Computed properties of Ba2LaAg3O7 (Pmmm)

This crystal was built from Ba2LaCu3O7 (Pmmm) by replacing Cu by Ag.

Method
VASP relaxed the cell in PBEsol, with PBE PAW potentials (O, Ag, Ba_sv, La), a 520 eV cutoff, Gaussian smearing of 0.1 eV. A copy was also relaxed with the machine-learned potential PET-OMat-S.

Computing times, on virtual CPUs of a shared server
Method | k-points | One run
PBEsol (VASP) | 8×8×3 | 2.2 min on 8 CPUs
PET-OMat-S | n/a | under 1 s on 1 CPU
One run is the wall time to compute the 13-atom cell from scratch, at fixed geometry with those k-points, plus any analysis of its bands, orbitals and charges, which differs between methods.

The density of states is a broadened average over interpolated bands, and can be 20% or more from the value at the Fermi level itself.

Structure
The crystal is orthorhombic, Pmmm (No. 47), with a = 4.005 Å, b = 4.163 Å, c = 12.108 Å. Its sites are O 2t (1/2, 1/2, 0.1658), 1b (1/2, 0, 0), 2s (1/2, 0, 0.3725), 2r (0, 1/2, 0.3798); Ag 2t (1/2, 1/2, 0.3580), 1f (1/2, 1/2, 0); Ba 2q (0, 0, 0.1810); La 1c (0, 0, 1/2).

Properties
Formation energy (eV/atom): PBEsol gives −1.629
Volume per atom (Å³): PBEsol gives 15.53, PET-OMat-S gives 16.45
Density of states within 0.4 eV of E_F (states/eV per atom): PBEsol gives 0.20

It has no band gap in PBEsol, and the states at the Fermi level are mainly Ag d and O p. Local-orbital vdW-DF2 in the program SIESTA disagrees on the volume per atom, giving 17.68 Å³.

Stability
At 0 K, PET-OMat-S finds it unstable, with imaginary vibration at the zone centre (down to 108i cm⁻¹).